Relaxed structures from a DFT study of Ga on Mg's site in MgAl2O4 (Fd-3m)

They can include metastable forms and reference structures, such as a clean host or a free molecule. Learned potentials proposed many of the starting structures, and made any amorphous part.

A periodic cell (Al24GaMg11O48, charge +1), relaxed in r2SCAN:
84
Lattice="-8.0847 -4.0424 4.0424 -4.0424 4.0424 8.0847 -4.0424 8.0847 -4.0424" pbc="T T T"
Al -4.032 6.034 -2.03
O -5.928 6.188 -1.927
O -10.041 3.974 -0.063
O -4.134 6.192 -0.135
O -5.931 7.985 -0.133
Al -2.041 2.009 0.005
Al -8.06 4.051 0.003
Al -6.051 6.069 -0.012
O -3.932 1.907 0.109
O -6.164 4.16 0.1
O -7.97 5.958 0.101
Mg -7.08 1.009 1.014
Ga -11.115 5.055 1.007
Mg -7.071 9.092 1.008
O -3.931 0.109 1.907
O -10.212 1.9 1.911
O -2.123 1.906 1.906
O -7.975 4.158 1.902
O -6.163 5.959 1.897
Al -2.04 0.005 2.01
Al -4.045 2.022 2.019
Al -6.052 4.042 2.016
Al -8.059 6.057 2.007
O -8.184 -0.134 2.147
O -5.955 2.134 2.126
O -4.146 3.932 2.121
O -12.185 3.975 2.081
O -10.039 6.128 2.083
O -8.211 7.954 2.117
Mg -5.053 -1.004 3.021
Mg -9.091 3.035 3.032
Mg -5.044 7.065 3.028
O -9.975 -0.134 3.937
O -4.15 2.129 3.929
O -5.95 3.939 3.925
O -8.213 6.158 3.909
O -10.005 7.954 3.912
O -8.147 -1.959 3.975
Al -8.077 0.022 4.045
Al -6.061 2.029 4.035
Al -4.041 4.039 4.032
Al -8.087 8.068 4.035
O -7.974 1.915 4.149
Al -12.119 4.051 4.062
O -10.22 4.159 4.148
Al -10.115 6.059 4.065
O -7.973 9.985 4.15
O -6.175 0.107 4.15
O -12.021 5.958 4.152
O -6.173 8.176 4.152
Mg -11.108 1.009 5.042
Mg -7.072 5.052 5.051
Mg -11.115 9.092 5.053
O -7.972 0.107 5.947
O -6.175 1.914 5.948
O -7.97 8.176 5.95
O -3.928 4.15 5.956
O -12.022 4.16 5.958
O -10.226 5.959 5.959
Al -6.07 0.024 6.053
Al -8.087 2.029 6.062
Al -10.106 4.042 6.071
Al -12.135 6.069 6.073
Al -6.056 8.065 6.066
O -9.996 2.134 6.167
O -8.197 3.938 6.172
O -14.05 6.188 6.194
O -5.932 6.156 6.191
O -12.256 7.984 6.192
Mg -9.101 -1.004 7.07
Mg -5.056 3.027 7.067
Mg -9.094 7.065 7.078
O -8.193 2.129 7.973
O -10.001 3.932 7.976
O -12.258 6.192 7.989
Al -10.103 2.021 8.077
Al -8.09 4.039 8.081
Al -14.153 6.034 8.091
O -10.215 0.109 8.191
O -12.013 1.907 8.19
O -6.167 4.15 8.195
O -10.216 1.905 9.999
Al -10.113 0.004 10.082
Al -12.118 2.009 10.081

A periodic cell (Al24GaMg11O48, charge -1), relaxed in r2SCAN:
84
Lattice="-8.0847 -4.0424 4.0424 -4.0424 4.0424 8.0847 -4.0424 8.0847 -4.0424" pbc="T T T"
Al -4.057 6.053 -2.009
Al -6.094 8.068 -1.998
O -5.993 6.142 -1.889
O -9.871 3.828 -0.24
O -4.173 6.14 -0.07
O -5.994 7.957 -0.07
Al -2.041 2.046 -0.019
Al -8.054 4.026 -0.023
Al -6.069 6.059 0.009
O -3.946 1.916 0.109
O -6.161 4.142 0.114
O -7.965 5.944 0.119
Mg -7.044 1.018 1
Ga -11.11 5.048 1.001
Mg -7.08 9.113 0.999
O -3.958 0.102 1.923
O -10.219 1.915 1.896
O -2.154 1.911 1.909
O -7.954 4.153 1.909
O -6.166 5.951 1.925
Al -4.046 2.021 2.022
Al -6.062 4.046 2.021
Al -8.063 6.083 2.035
Al -10.08 8.124 2.037
O -8.203 -0.063 2.084
O -5.947 2.139 2.132
O -4.152 3.932 2.132
O -8.155 8.02 2.144
O -12.355 3.832 2.242
O -9.888 6.294 2.23
Mg -9.123 3.063 2.995
Mg -5.054 7.087 3.027
Mg -5.082 -1.04 3.066
O -8.301 -1.784 3.818
O -10.034 -0.061 3.914
O -4.153 2.142 3.926
O -5.944 3.939 3.928
Al -8.1 0.042 4.018
Al -6.062 2.038 4.043
Al -4.03 4.046 4.032
O -8.153 6.197 3.964
O -9.972 8.021 3.962
Al -8.074 8.104 4.042
O -7.978 1.948 4.14
Al -12.14 4.026 4.061
Al -10.081 6.083 4.054
O -6.165 8.205 4.142
O -6.173 0.145 4.153
O -10.208 4.154 4.163
O -11.998 5.944 4.153
O -7.963 10.002 4.152
Mg -7.07 5.043 5.047
Mg -11.118 9.112 5.036
Mg -11.119 1.017 5.073
O -7.966 0.146 5.945
O -3.919 4.16 5.923
O -6.157 1.95 5.96
O -12.001 4.142 5.953
O -10.192 5.949 5.951
Al -12.107 6.059 6.048
Al -14.116 8.069 6.021
O -7.975 8.206 5.952
Al -8.075 2.038 6.056
Al -10.096 4.045 6.055
O -14.006 6.142 6.122
O -5.986 6.197 6.131
O -12.187 7.957 6.123
O -9.986 2.138 6.169
O -8.188 3.939 6.173
Mg -9.051 -1.042 7.034
Mg -5.015 3.078 7.103
Mg -9.089 7.086 7.062
O -12.184 6.139 7.944
O -8.192 2.141 7.964
O -9.986 3.932 7.966
Al -10.096 2.021 8.071
Al -8.086 4.045 8.087
Al -14.125 6.052 8.059
O -10.194 0.102 8.157
O -12.009 1.918 8.171
O -6.196 4.161 8.199
O -10.208 1.912 9.964
Al -12.135 2.045 10.077
Al -14.15 4.062 10.093

A periodic cell (Al24GaMg11O48, atomic moments summing to 0.8 μB), relaxed in r2SCAN:
84
Lattice="-8.0847 -4.0424 4.0424 -4.0424 4.0424 8.0847 -4.0424 8.0847 -4.0424" pbc="T T T"
Al -4.04 6.049 -2.023
O -5.954 6.172 -1.911
O -9.961 3.91 -0.147
O -4.149 6.173 -0.108
O -5.955 7.976 -0.107
Al -2.038 2.028 -0.006
Al -8.058 4.046 -0.008
Al -6.056 6.069 -0.004
O -3.937 1.915 0.107
O -6.161 4.157 0.106
O -7.964 5.959 0.106
Mg -7.064 1.017 1.006
Ga -11.11 5.058 1.006
Mg -7.072 9.105 1.002
O -3.942 0.111 1.912
O -10.212 1.91 1.905
O -2.138 1.914 1.907
O -7.961 4.16 1.905
O -6.161 5.959 1.908
Al -2.042 0.001 2.022
Al -4.044 2.025 2.02
Al -6.055 4.048 2.017
Al -8.059 6.073 2.018
O -8.191 -0.1 2.119
O -5.95 2.14 2.126
O -4.147 3.937 2.124
O -8.183 7.989 2.129
O -12.264 3.91 2.156
O -9.963 6.213 2.154
Mg -5.063 -1.016 3.04
Mg -9.102 3.051 3.015
Mg -5.046 7.08 3.027
O -8.217 -1.876 3.9
O -9.998 -0.099 3.925
O -4.149 2.138 3.927
O -5.946 3.943 3.925
O -8.184 6.181 3.933
O -9.988 7.988 3.934
Al -8.084 0.031 4.033
Al -6.059 2.038 4.037
Al -4.034 4.045 4.03
Al -8.079 8.089 4.037
O -6.171 0.131 4.148
O -7.974 1.933 4.143
Al -12.125 4.046 4.058
Al -10.099 6.073 4.057
O -6.167 8.193 4.147
O -7.968 9.995 4.149
O -10.211 4.16 4.156
O -12.011 5.958 4.153
Mg -7.07 5.054 5.047
Mg -11.114 9.105 5.045
Mg -11.111 1.017 5.053
O -7.969 0.131 5.946
O -3.924 4.158 5.936
O -7.97 8.193 5.95
O -6.166 1.935 5.951
O -12.01 4.157 5.955
O -10.209 5.959 5.955
Al -6.055 0.033 6.062
Al -8.08 2.038 6.058
Al -10.099 4.048 6.062
Al -12.12 6.069 6.06
O -9.99 2.14 6.166
O -8.191 3.943 6.171
O -14.028 6.172 6.162
O -5.954 6.179 6.163
O -12.224 7.976 6.162
Mg -9.077 -1.016 7.054
Mg -5.036 3.052 7.081
Mg -9.09 7.08 7.07
O -8.19 2.138 7.967
O -9.993 3.937 7.97
O -12.225 6.173 7.967
Al -10.097 2.025 8.072
Al -8.087 4.045 8.082
Al -14.14 6.049 8.077
O -10.204 0.111 8.175
O -12.009 1.915 8.18
O -6.181 4.158 8.193
O -10.21 1.914 9.979
Al -10.095 0.001 10.075
Al -12.123 2.028 10.079
Al -14.143 4.045 10.1

A periodic cell (Al52GaMg25O104, charge +1), relaxed in r2SCAN:
182
Lattice="12.1271 4.0424 0 4.0424 0 12.1271 0 -12.1271 4.0424" pbc="T T T"
Mg 9.108 1.013 1.011
O 1.912 -2.13 1.909
O 10.007 -2.144 1.92
O 4.151 0.109 1.909
O 12.239 0.101 1.909
Al 2.025 -4.052 2.023
Al 8.092 -2.028 2.025
Al 6.077 -0.006 2.023
Al 12.137 1.994 2.011
O 3.931 -4.151 2.131
O 6.178 -1.913 2.13
O 7.987 -0.112 2.13
O 10.242 2.154 2.118
Mg 7.065 -5.054 3.033
Mg 3.038 -1.017 3.038
Mg 11.118 -1.013 3.033
O 6.168 -8.197 3.936
O 3.929 -5.956 3.934
O 10.24 -4.177 3.946
O 2.128 -4.149 3.932
O 7.984 -1.912 3.933
O 6.18 -0.108 3.928
O 12.03 2.155 3.907
Al 8.076 -8.087 4.04
Al 2.024 -6.056 4.042
O 12.062 -5.999 3.977
Al 4.044 -4.043 4.043
Al 6.07 -2.022 4.043
Al 8.093 0.002 4.039
Al 10.113 2.026 4.038
Al 10.08 -6.072 4.052
Al 12.135 -4.019 4.053
O 1.909 0.112 4.149
O 10.008 0.119 4.145
O 8.207 1.919 4.142
O 4.15 -10.22 4.153
O 1.91 -7.979 4.155
O 10 -7.973 4.154
O 8.188 -6.174 4.155
O 5.953 -3.931 4.154
O 4.157 -2.132 4.154
O 12.238 -2.127 4.156
Mg 5.049 1.01 5.042
Mg 13.134 1.018 5.049
Ga 1.012 -11.119 5.052
Mg 5.045 -7.079 5.057
Mg 9.101 -3.039 5.053
O 8.201 0.116 5.946
O 10.006 1.921 5.945
O 5.961 -10.22 5.952
O 8.189 -7.973 5.953
O 1.909 -6.167 5.955
O 10 -6.174 5.954
O 4.152 -3.929 5.953
O 12.236 -3.937 5.955
O 5.954 -2.13 5.952
Al 4.068 -10.117 6.054
O 2.087 -10.041 6.129
O 12.062 -8.153 6.13
Al 2.011 -8.06 6.056
Al 10.082 -8.076 6.055
Al 8.075 -6.059 6.069
Al 6.062 -4.04 6.065
Al 4.044 -2.021 6.065
Al 12.122 -2.012 6.07
Al 10.108 0.006 6.062
Al 8.09 2.024 6.056
Al 14.15 4.039 6.073
O 3.908 -8.22 6.161
O 6.168 -5.955 6.174
O 7.975 -4.152 6.177
O 2.129 -1.909 6.172
O 10.214 -1.909 6.173
O 3.932 -0.107 6.169
O 12.017 -0.105 6.173
Mg 7.075 -9.097 7.073
Mg 3.031 -5.044 7.074
Mg 11.106 -5.044 7.085
Mg 7.079 -1.008 7.062
O 3.908 -10.01 7.95
O 2.117 -8.22 7.951
O 10.24 -8.183 7.951
O 7.973 -5.955 7.977
O 6.168 -4.153 7.978
O 3.934 -1.91 7.978
O 12.014 -1.912 7.976
O 10.212 -0.106 7.975
Al 2.011 -10.115 8.11
Al 4.037 -8.091 8.078
Al 12.135 -8.076 8.111
Al 6.058 -6.067 8.083
Al 8.077 -4.039 8.091
Al 10.1 -2.014 8.089
Al 4.041 -0.005 8.075
Al 12.126 0.001 8.088
Al 14.149 2.019 8.085
O 5.944 -7.983 8.184
O 4.142 -6.183 8.185
O 12.236 -6.173 8.192
O 9.988 -3.925 8.203
O 8.185 -2.122 8.203
O 5.955 0.11 8.186
O 14.038 0.11 8.197
O 12.239 1.911 8.199
Mg 9.102 -7.076 9.091
Mg 5.055 -3.028 9.102
Mg 13.139 -3.037 9.09
Mg 9.089 1.009 9.1
O 4.144 -7.987 9.984
O 12.236 -7.974 10.003
O 5.948 -6.183 9.99
O 14.036 -6.175 10.002
O 8.185 -3.925 10.006
O 9.988 -2.123 10.006
O 4.155 0.11 9.998
O 12.239 0.109 9.998
O 14.038 1.907 9.996
Al 6.06 -8.089 10.098
Al 4.039 -6.072 10.1
Al 12.122 -6.059 10.116
Al 10.102 -4.037 10.114
Al 8.08 -2.018 10.111
Al 6.057 0.007 10.079
Al 14.148 -0.007 10.106
Al 12.127 2.019 10.107
O 6.174 -9.998 10.204
O 7.975 -8.195 10.207
O 10.215 -5.951 10.216
O 3.934 -4.159 10.216
O 12.018 -4.151 10.219
O 6.161 -1.889 10.239
O 14.259 -1.921 10.217
O 7.953 -0.099 10.239
O 10.214 2.129 10.217
Mg 3.032 -9.098 11.117
Mg 11.117 -9.096 11.126
Mg 7.071 -5.066 11.112
Mg 11.129 -1.016 11.12
Mg 15.154 3.026 11.111
O 7.976 -9.998 12.012
O 6.17 -8.2 12.011
O 14.259 -8.193 12.023
O 3.934 -5.966 12.016
O 12.018 -5.954 12.023
O 10.216 -4.15 12.023
O 7.952 -1.889 12.029
O 14.263 -0.117 12.02
O 12.024 2.131 12.021
Al 6.069 -10.105 12.114
Al 8.085 -8.085 12.121
Al 10.103 -6.064 12.13
Al 4.042 -4.057 12.122
Al 12.13 -4.045 12.134
Al 6.056 -2.05 12.134
Al 14.152 -2.031 12.131
O 6.13 -0.069 12.06
Al 8.112 0.006 12.135
Al 10.116 2.021 12.123
O 4.155 -10.219 12.232
O 9.995 -7.975 12.238
O 8.192 -6.176 12.238
O 5.954 -3.943 12.237
O 14.047 -3.945 12.248
O 4.154 -2.131 12.236
O 12.245 -2.138 12.244
O 10.006 0.109 12.238
Mg 5.053 -7.087 13.142
Mg 13.141 -7.071 13.146
Mg 9.09 -3.027 13.137
O 5.954 -10.219 14.041
O 8.194 -7.975 14.034
O 9.993 -6.176 14.04
O 12.246 -3.943 14.049
Al 4.053 -10.116 14.124
Al 10.106 -8.086 14.147
Al 8.085 -6.064 14.148
Al 14.153 -4.05 14.155
O 3.946 -8.22 14.283
O 12.019 -8.194 14.262
O 6.17 -5.959 14.26
O 14.283 -5.967 14.283
Mg 7.079 -9.091 15.154

A periodic cell (Al24GaMg11O48, charge +1), relaxed in HSE06:
84
Lattice="-8.0847 -4.0424 4.0424 -4.0424 4.0424 8.0847 -4.0424 8.0847 -4.0424" pbc="T T T"
Al -4.032 6.034 -2.03
O -5.928 6.188 -1.927
O -10.041 3.974 -0.063
O -4.134 6.192 -0.135
O -5.931 7.985 -0.133
Al -2.041 2.009 0.005
Al -8.06 4.051 0.003
Al -6.051 6.069 -0.012
O -3.932 1.907 0.109
O -6.164 4.16 0.1
O -7.97 5.958 0.101
Mg -7.08 1.009 1.014
Ga -11.115 5.055 1.007
Mg -7.071 9.092 1.008
O -3.931 0.109 1.907
O -10.212 1.9 1.911
O -2.123 1.906 1.906
O -7.975 4.158 1.902
O -6.163 5.959 1.897
Al -2.04 0.005 2.01
Al -4.045 2.022 2.019
Al -6.052 4.042 2.016
Al -8.059 6.057 2.007
O -8.184 -0.134 2.147
O -5.955 2.134 2.126
O -4.146 3.932 2.121
O -12.185 3.975 2.081
O -10.039 6.128 2.083
O -8.211 7.954 2.117
Mg -5.053 -1.004 3.021
Mg -9.091 3.035 3.032
Mg -5.044 7.065 3.028
O -9.975 -0.134 3.937
O -4.15 2.129 3.929
O -5.95 3.939 3.925
O -8.213 6.158 3.909
O -10.005 7.954 3.912
O -8.147 -1.959 3.975
Al -8.077 0.022 4.045
Al -6.061 2.029 4.035
Al -4.041 4.039 4.032
Al -8.087 8.068 4.035
O -7.974 1.915 4.149
Al -12.119 4.051 4.062
O -10.22 4.159 4.148
Al -10.115 6.059 4.065
O -7.973 9.985 4.15
O -6.175 0.107 4.15
O -12.021 5.958 4.152
O -6.173 8.176 4.152
Mg -11.108 1.009 5.042
Mg -7.072 5.052 5.051
Mg -11.115 9.092 5.053
O -7.972 0.107 5.947
O -6.175 1.914 5.948
O -7.97 8.176 5.95
O -3.928 4.15 5.956
O -12.022 4.16 5.958
O -10.226 5.959 5.959
Al -6.07 0.024 6.053
Al -8.087 2.029 6.062
Al -10.106 4.042 6.071
Al -12.135 6.069 6.073
Al -6.056 8.065 6.066
O -9.996 2.134 6.167
O -8.197 3.938 6.172
O -14.05 6.188 6.194
O -5.932 6.156 6.191
O -12.256 7.984 6.192
Mg -9.101 -1.004 7.07
Mg -5.056 3.027 7.067
Mg -9.094 7.065 7.078
O -8.193 2.129 7.973
O -10.001 3.932 7.976
O -12.258 6.192 7.989
Al -10.103 2.021 8.077
Al -8.09 4.039 8.081
Al -14.153 6.034 8.091
O -10.215 0.109 8.191
O -12.013 1.907 8.19
O -6.167 4.15 8.195
O -10.216 1.905 9.999
Al -10.113 0.004 10.082
Al -12.118 2.009 10.081

A periodic cell (Al24GaMg11O48, charge -1), relaxed in HSE06:
84
Lattice="-8.0847 -4.0424 4.0424 -4.0424 4.0424 8.0847 -4.0424 8.0847 -4.0424" pbc="T T T"
Al -4.059 6.055 -2.007
Al -6.093 8.068 -1.996
O -5.996 6.143 -1.89
O -9.872 3.829 -0.237
O -4.173 6.14 -0.067
O -5.995 7.956 -0.07
Al -2.041 2.048 -0.019
Al -8.056 4.024 -0.026
Al -6.07 6.06 0.007
O -3.945 1.917 0.109
O -6.165 4.144 0.118
O -7.965 5.942 0.12
Mg -7.043 1.016 0.998
Ga -11.112 5.048 1.004
Mg -7.081 9.112 0.999
O -3.955 0.105 1.919
O -10.221 1.917 1.895
O -2.151 1.913 1.909
O -7.955 4.153 1.907
O -6.168 5.947 1.922
Al -10.109 0.021 2.008
Al -4.044 2.022 2.023
Al -6.063 4.043 2.024
Al -8.063 6.084 2.036
Al -10.08 8.122 2.037
O -8.204 -0.06 2.084
O -5.945 2.137 2.131
O -4.153 3.933 2.133
O -8.156 8.021 2.146
O -12.354 3.832 2.244
O -9.887 6.293 2.231
Mg -9.119 3.058 2.997
Mg -5.055 7.086 3.027
Mg -5.079 -1.039 3.064
O -8.301 -1.786 3.819
O -10.034 -0.06 3.913
O -4.153 2.141 3.926
O -5.946 3.937 3.93
Al -8.1 0.039 4.017
Al -6.059 2.037 4.041
Al -4.034 4.044 4.032
O -8.154 6.199 3.963
O -9.971 8.022 3.961
Al -8.074 8.105 4.042
O -7.974 1.942 4.142
Al -12.141 4.026 4.062
Al -10.081 6.084 4.054
O -6.166 8.209 4.143
O -6.172 0.144 4.152
O -10.208 4.153 4.16
O -11.997 5.944 4.15
O -7.962 10.004 4.154
Mg -7.072 5.045 5.047
Mg -11.117 9.113 5.035
Mg -11.119 1.018 5.074
O -7.966 0.144 5.945
O -3.916 4.163 5.923
O -10.193 5.949 5.949
O -6.16 1.945 5.957
O -12 4.142 5.953
Al -12.109 6.06 6.046
Al -14.111 8.065 6.025
O -7.974 8.21 5.951
Al -8.076 2.036 6.058
Al -10.095 4.045 6.053
O -14.006 6.14 6.12
O -5.986 6.199 6.131
O -12.184 7.956 6.12
O -9.986 2.139 6.171
O -8.189 3.937 6.172
Mg -9.054 -1.037 7.039
Mg -5.016 3.074 7.099
Mg -9.09 7.089 7.062
O -12.183 6.138 7.942
O -8.192 2.143 7.964
O -9.983 3.932 7.963
Al -10.094 2.022 8.072
Al -8.083 4.046 8.084
Al -14.123 6.054 8.057
O -10.2 0.106 8.164
O -12.007 1.915 8.174
O -6.192 4.162 8.199
O -10.209 1.91 9.966
Al -12.137 2.048 10.078

A periodic cell (Al24GaMg11O48, net moment 1 μB), relaxed in HSE06:
84
Lattice="-8.0847 -4.0424 4.0424 -4.0424 4.0424 8.0847 -4.0424 8.0847 -4.0424" pbc="T T T"
Al -4.043 6.051 -2.021
O -5.957 6.171 -1.91
O -9.959 3.908 -0.15
O -4.151 6.171 -0.106
O -5.957 7.976 -0.106
Al -2.037 2.03 -0.007
Al -8.06 4.043 -0.011
Al -6.057 6.069 -0.004
O -3.936 1.915 0.108
O -6.164 4.157 0.107
O -7.963 5.955 0.11
Mg -7.062 1.016 1.006
Ga -11.11 5.058 1.007
Mg -7.073 9.106 1.002
O -3.941 0.11 1.912
O -10.215 1.91 1.902
O -2.138 1.912 1.905
O -7.961 4.162 1.903
O -6.164 5.958 1.908
Al -2.041 -0.001 2.024
Al -4.043 2.024 2.019
Al -6.056 4.048 2.017
Al -8.061 6.075 2.021
O -8.193 -0.098 2.118
O -5.948 2.14 2.128
O -4.149 3.935 2.126
O -8.182 7.99 2.13
O -12.267 3.908 2.158
O -9.961 6.217 2.156
Mg -5.063 -1.018 3.041
Mg -9.104 3.052 3.013
Mg -5.047 7.08 3.027
O -8.22 -1.873 3.897
O -9.999 -0.098 3.924
O -4.151 2.14 3.925
O -5.945 3.941 3.925
O -8.182 6.183 3.934
O -9.987 7.99 3.935
Al -8.085 0.031 4.032
Al -6.06 2.036 4.038
Al -4.035 4.046 4.032
Al -8.079 8.09 4.038
O -7.974 1.933 4.143
Al -12.127 4.043 4.057
Al -10.096 6.075 4.056
O -6.168 8.196 4.147
O -6.172 0.131 4.15
O -10.214 4.162 4.155
O -12.007 5.955 4.154
O -7.965 9.995 4.152
Mg -7.069 5.054 5.048
Mg -11.115 9.106 5.044
Mg -11.111 1.016 5.054
O -7.966 0.131 5.944
O -3.921 4.16 5.937
O -7.97 8.196 5.949
O -6.165 1.933 5.952
O -12.01 4.157 5.953
O -10.209 5.958 5.953
Al -6.053 0.033 6.064
Al -8.079 2.036 6.057
Al -10.1 4.048 6.061
Al -12.12 6.069 6.06
O -9.989 2.141 6.168
O -8.192 3.941 6.172
O -14.027 6.171 6.16
O -5.954 6.181 6.163
O -12.222 7.976 6.159
Mg -9.076 -1.017 7.053
Mg -5.034 3.053 7.082
Mg -9.09 7.08 7.07
O -8.192 2.14 7.966
O -9.99 3.935 7.968
O -12.222 6.171 7.966
Al -10.098 2.025 8.073
Al -8.085 4.046 8.083
Al -14.137 6.051 8.074
O -10.205 0.11 8.176
O -12.009 1.915 8.181
O -6.18 4.16 8.196
O -10.212 1.912 9.979
Al -10.092 -0.002 10.076
Al -12.124 2.03 10.08
Al -14.144 4.046 10.1

A periodic cell (Al24GaMg11O48, charge +1), relaxed in DD-RSH-CAM:
84
Lattice="-8.0847 -4.0424 4.0424 -4.0424 4.0424 8.0847 -4.0424 8.0847 -4.0424" pbc="T T T"
Al -4.029 6.032 -2.033
O -5.92 6.195 -1.924
O -10.044 3.977 -0.061
O -4.137 6.2 -0.144
O -5.922 7.982 -0.141
Al -2.042 2.007 0.007
Al -8.059 4.053 0.006
Al -6.048 6.07 -0.012
O -3.928 1.903 0.114
O -6.168 4.165 0.104
O -7.963 5.954 0.105
Mg -7.082 1.009 1.015
Ga -11.115 5.052 1.008
Mg -7.071 9.093 1.006
O -3.928 0.114 1.903
O -10.215 1.894 1.907
O -2.129 1.903 1.902
O -7.969 4.163 1.898
O -6.166 5.955 1.892
Al -2.042 0.008 2.006
Al -4.046 2.022 2.019
Al -6.052 4.043 2.017
Al -8.058 6.056 2.005
O -5.951 2.138 2.13
O -4.15 3.928 2.125
O -12.184 3.977 2.079
O -10.043 6.125 2.079
O -8.217 7.947 2.12
O -8.188 -0.142 2.156
Mg -5.051 -1.004 3.022
Mg -9.089 3.034 3.033
Mg -5.044 7.065 3.029
O -9.967 -0.142 3.935
O -4.154 2.135 3.924
O -5.946 3.934 3.921
O -8.221 6.162 3.902
O -10.003 7.946 3.905
O -8.144 -1.963 3.979
Al -8.074 0.023 4.049
Al -6.061 2.029 4.035
Al -4.041 4.039 4.032
Al -8.089 8.067 4.033
Al -12.117 4.054 4.064
Al -10.118 6.056 4.065
O -6.178 0.111 4.154
O -7.969 1.911 4.153
O -10.224 4.162 4.154
O -12.018 5.955 4.159
O -6.178 8.178 4.157
O -7.969 9.978 4.153
Mg -11.107 1.009 5.041
Mg -7.073 5.052 5.05
Mg -11.116 9.093 5.052
O -7.968 0.112 5.944
O -6.179 1.91 5.944
O -7.965 8.177 5.945
Al -6.072 0.024 6.05
O -12.018 4.165 5.955
O -3.925 4.154 5.95
O -10.23 5.955 5.956
Al -8.087 2.029 6.061
Al -10.106 4.043 6.071
Al -12.135 6.069 6.074
Al -6.055 8.065 6.068
O -9.992 2.138 6.172
O -8.201 3.934 6.177
O -14.047 6.196 6.202
O -5.925 6.159 6.197
O -12.263 7.981 6.2
Mg -9.101 -1.004 7.071
Mg -5.055 3.026 7.067
Mg -9.094 7.065 7.079
O -8.199 2.134 7.968
O -9.997 3.928 7.972
O -12.266 6.199 7.985
Al -10.104 2.022 8.077
Al -8.09 4.039 8.081
Al -14.155 6.033 8.094
O -10.22 0.114 8.195
O -12.009 1.903 8.195
O -6.172 4.154 8.197
O -10.22 1.903 9.994
Al -10.116 0.008 10.081
Al -12.115 2.007 10.081

A periodic cell (Al24GaMg11O48, charge -1), relaxed in DD-RSH-CAM:
84
Lattice="-8.0847 -4.0424 4.0424 -4.0424 4.0424 8.0847 -4.0424 8.0847 -4.0424" pbc="T T T"
Al -4.061 6.054 -2.005
Al -6.092 8.066 -1.995
O -5.995 6.144 -1.886
O -9.865 3.822 -0.243
O -4.179 6.141 -0.068
O -5.995 7.952 -0.071
Al -2.042 2.05 -0.022
Al -8.056 4.022 -0.027
Al -6.071 6.06 0.008
O -3.941 1.914 0.112
O -6.17 4.146 0.122
O -7.962 5.939 0.124
Mg -7.044 1.016 0.996
Ga -11.111 5.048 1.004
Mg -7.08 9.11 1
O -3.949 0.11 1.914
O -10.224 1.915 1.892
O -2.154 1.91 1.905
O -7.951 4.156 1.905
O -6.172 5.943 1.92
Al -10.11 0.023 2.007
Al -4.043 2.024 2.023
Al -6.063 4.043 2.024
Al -8.062 6.086 2.039
Al -10.078 8.12 2.039
O -8.209 -0.06 2.085
O -5.941 2.14 2.133
O -4.157 3.931 2.137
O -9.879 6.3 2.239
O -8.157 8.02 2.15
O -12.361 3.824 2.252
Mg -9.117 3.057 2.998
Mg -5.055 7.087 3.027
Mg -5.076 -1.038 3.062
O -8.309 -1.779 3.811
O -10.033 -0.06 3.908
O -4.155 2.144 3.923
O -5.944 3.933 3.927
Al -8.102 0.038 4.016
Al -6.058 2.036 4.04
Al -4.036 4.044 4.033
O -8.155 6.203 3.962
O -9.966 8.021 3.96
Al -8.074 8.107 4.043
O -7.969 1.936 4.147
Al -12.143 4.024 4.062
Al -10.078 6.086 4.055
O -6.169 8.214 4.145
O -6.176 0.147 4.155
O -10.21 4.156 4.163
O -11.993 5.94 4.153
O -7.959 10.001 4.158
Mg -7.072 5.047 5.046
Mg -11.116 9.112 5.036
Mg -11.12 1.018 5.073
O -7.963 0.147 5.941
O -11.997 4.145 5.948
O -3.914 4.167 5.919
O -10.196 5.945 5.945
O -7.971 8.215 5.948
O -6.165 1.939 5.952
Al -12.108 6.059 6.044
Al -14.11 8.064 6.027
Al -8.077 2.035 6.059
Al -10.095 4.045 6.052
O -14.002 6.141 6.121
O -5.986 6.205 6.132
O -12.185 7.952 6.121
O -9.984 2.142 6.175
O -8.192 3.932 6.174
Mg -9.056 -1.035 7.042
Mg -5.018 3.072 7.098
Mg -9.09 7.089 7.062
O -12.183 6.139 7.936
O -8.194 2.146 7.962
O -9.978 3.93 7.959
Al -10.094 2.024 8.073
Al -8.082 4.046 8.083
Al -14.121 6.054 8.055
O -10.205 0.111 8.171
O -12.004 1.912 8.178
O -6.196 4.165 8.201
O -10.213 1.907 9.962
Al -12.139 2.051 10.078
